Relaxed structures: MgTe

In MgTe, a fraction x of the Mg atoms was replaced by Ni. Every composition used one cell of 12 atoms with 6 of these sites, and the atoms and the lattice relaxed.

MgTe (P63/mmc), relaxed in PBEsol (our DFT code):
{"group": "P6_3/mmc", "cell": {"a": 4.179, "c": 6.815}, "sites": [["Mg", "2a", 0, 0, 0], ["Te", "2d", "1/3", "2/3", 0.75]]}

MgTe (P63/mmc), relaxed in HISS (our DFT code):
{"group": "P6_3/mmc", "cell": {"a": 4.195, "c": 6.843}, "sites": [["Mg", "2a", 0, 0, 0], ["Te", "2c", "1/3", "2/3", 0.25]]}

Mg2NiTe3 (P6322), not the ground state, unstable to distortion according to a learned potential, relaxed in r2SCAN (our DFT code) (doubtful):
{"group": "P6_322", "cell": {"a": 7.126, "c": 6.498}, "sites": [["Mg", "2b", 0, 0, 0.25], ["Mg", "2d", "1/3", "2/3", 0.75], ["Ni", "2c", "1/3", "2/3", 0.25], ["Te", "6g", 0, 0.3458, 0]]}

MgNi2Te3 (P6322), relaxed in HISS (our DFT code):
{"group": "P6_322", "cell": {"a": 7.042, "c": 5.711}, "sites": [["Mg", "2d", "1/3", "2/3", 0.75], ["Ni", "2b", 0, 0, 0.25], ["Ni", "2c", "1/3", "2/3", 0.25], ["Te", "6g", 0, 0.3182, 0.5]]}

MgNi2Te3 (P6322), relaxed in WC (SIESTA):
{"group": "P6_322", "cell": {"a": 7.142, "c": 5.589}, "sites": [["Mg", "2d", "1/3", "2/3", 0.75], ["Ni", "2b", 0, 0, 0.25], ["Ni", "2c", "1/3", "2/3", 0.25], ["Te", "6g", 0, 0.3193, 0.5]]}

MgNi5Te6 (P-31m), relaxed in PBEsol (our DFT code):
{"group": "P-31m", "cell": {"a": 7.002, "c": 5.329}, "sites": [["Mg", "1b", 0, 0, 0.5], ["Ni", "1a", 0, 0, 0], ["Ni", "2c", "1/3", "2/3", 0], ["Ni", "2d", "1/3", "2/3", 0.5], ["Te", "6k", 0, 0.3468, 0.7591]]}

MgNi5Te6 (P-31m), relaxed in r2SCAN (our DFT code):
{"group": "P-31m", "cell": {"a": 7.017, "c": 5.492}, "sites": [["Mg", "1b", 0, 0, 0.5], ["Ni", "1a", 0, 0, 0], ["Ni", "2c", "1/3", "2/3", 0], ["Ni", "2d", "1/3", "2/3", 0.5], ["Te", "6k", 0, 0.3458, 0.7585]]}

NiTe (P63/mmc), relaxed in PBEsol (our DFT code):
{"group": "P6_3/mmc", "cell": {"a": 3.97, "c": 5.18}, "sites": [["Ni", "2a", 0, 0, 0], ["Te", "2d", "1/3", "2/3", 0.75]]}

NiTe (P63/mmc), relaxed in HISS (our DFT code):
{"group": "P6_3/mmc", "cell": {"a": 3.941, "c": 5.261}, "sites": [["Ni", "2a", 0, 0, 0], ["Te", "2c", "1/3", "2/3", 0.25]]}
